Relaxed structures: Ti6Ga2P

In Ti6Ga2P, every Ga atom was replaced by Al or Cd. Each began in the structure of Ti6Ga2P, and the atoms and the lattice relaxed within its symmetry.

Ti6Ga2P (P-62m), relaxed in PBEsol (VASP):
{"group": "P-62m", "cell": {"a": 6.89, "c": 3.393}, "sites": [["Ga", "2c", "1/3", "2/3", 0], ["P", "1b", 0, 0, 0.5], ["Ti", "3f", 0, 0.254, 0], ["Ti", "3g", 0, 0.6112, 0.5]]}

Ti6Al2P (P-62m), relaxed in PBEsol (VASP):
{"group": "P-62m", "cell": {"a": 7.071, "c": 3.293}, "sites": [["Al", "2c", "1/3", "2/3", 0], ["P", "1b", 0, 0, 0.5], ["Ti", "3f", 0, 0.2554, 0], ["Ti", "3g", 0, 0.6154, 0.5]]}

Ti6Cd2P (P-62m), relaxed in PBEsol (VASP):
{"group": "P-62m", "cell": {"a": 7.368, "c": 3.234}, "sites": [["Cd", "2c", "1/3", "2/3", 0], ["P", "1b", 0, 0, 0.5], ["Ti", "3f", 0, 0.248, 0], ["Ti", "3g", 0, 0.6397, 0.5]]}

Ti6Cd2P (P-62m), held on the lattice of Ti6Ga2P, relaxed in r2SCAN (VASP):
{"group": "P-62m", "cell": {"a": 6.949, "c": 3.421}, "sites": [["Cd", "2c", "1/3", "2/3", 0], ["P", "1b", 0, 0, 0.5], ["Ti", "3f", 0, 0.2461, 0], ["Ti", "3g", 0, 0.6239, 0.5]]}

Ti6Cd2P (P-62m), held on the lattice of Ti6Ga2P, relaxed in PBEsol (VASP):
{"group": "P-62m", "cell": {"a": 6.89, "c": 3.393}, "sites": [["Cd", "2c", "1/3", "2/3", 0], ["P", "1b", 0, 0, 0.5], ["Ti", "3f", 0, 0.2459, 0], ["Ti", "3g", 0, 0.627, 0.5]]}
